Computed properties of HfNbBN (R3m)

This crystal was built from HfNbCN (R3m) by replacing C by B.

How was it computed?
PBEsol: plane-wave DFT (our DFT code), gave the structure
HSE06: hybrid DFT (our DFT code), relaxed for itself

Computing times, on virtual CPUs of a shared AMD EPYC server
Method | k-points | One run
PBEsol (our DFT code) | 13×13×13 | 43 s on 1 CPU
r2SCAN (our DFT code) | 13×13×13 | 67 s on 1 CPU
HSE06 (our DFT code) | 11×11×11 | 63 s on 6 CPUs
HSE12 (our DFT code) | 11×11×11 | 69 s on 6 CPUs
PBEsol+DMFT (w2dynamics) | 16×16×16 | not given
One run is the wall time to compute the 4-atom cell from scratch, at fixed geometry with those k-points, plus any analysis of its bands, orbitals and charges, which differs between methods. DMFT's k-points and times are for primitive cells, which can have fewer atoms, and one run covers its bands and all the iterations of its loop.

The plasma energy is the unscreened one, from the bands' slopes on the Fermi surface, which was sampled on a fine grid of its own, and not on the k-mesh. It is not the plasmon's energy, which is shifted by transitions between bands. Among metals that have been measured, Drude fits to optical data mostly come within 10% of such values for simple and noble metals. They are up to about 40% lower for transition metals and their compounds, and lower still for strongly correlated ones. The mean over directions is a root mean square. Spin-orbit coupling can matter with Hf: in tests on metals with 5d elements, it lowered the plasma energy by 5% typically and 17% at most. The resistivity is only the part that phonons cause in a perfect, ordered crystal, by the Boltzmann equation with harmonic phonons and no thermal expansion. In tests, half of 74 compounds measured 1.1 to 2 times r2SCAN's value, or 1.2 to 2.1 times PBEsol's, in part from their defects. A quarter measured more, carbides often several times as much, and a few about a third less than was computed. Spin-orbit coupling is left out, and can matter with Hf: in tests with Ta, W, Re, Ir and Pt, leaving it out put the resistivity 4 to 36% low. The mean over directions is the inverse of the mean conductivity, and is near a polycrystal's value. HSE06 tends to make a metal's bands too wide and its moments too large, so a GGA is often nearer to measurement.

Where are the atoms?
The crystal is trigonal (R3m). Its primitive cell in extended XYZ format, in Å:
4
Lattice="1.6092 2.7872 0 -1.6092 2.7872 0 0 -1.8582 5.2809" pbc="T T T"
B 0 0 3.94
N 0 3.716 1.371
Nb 0 1.858 2.66
Hf 0 0 0.061

What does the calculation predict?
Formation energy (eV/atom): PBEsol gives −1.079, HSE06 gives −1.064
Volume per atom (Å³): PBEsol gives 11.84, HSE06 gives 11.98
Resistivity from phonons at 300 K (mean over directions), in μΩ cm: PBEsol gives 26.7
Drude plasma energy (mean over directions), in eV: PBEsol gives 5.27

It has no band gap in PBEsol, and the states at the Fermi level are mainly Nb d and Hf d. It has none in HSE06 or HSE12 either. GAM in the program VASP disagrees on the formation energy, giving −0.530 eV/atom. Dynamical mean-field theory (PBEsol+DMFT in w2dynamics; U = 3.1 eV and J = 0.48 eV on Nb d; a static U of 6 eV on N p) describes the paramagnet at 600 K. Such results depend on U and J, and some true Mott insulators stay metals. The paramagnet is a Fermi liquid. It has a mass enhancement of 1.0 and no large unscreened d moment.

What is known of its stability?
At 0 K, PBEsol finds no imaginary vibration in a supercell of 500 atoms.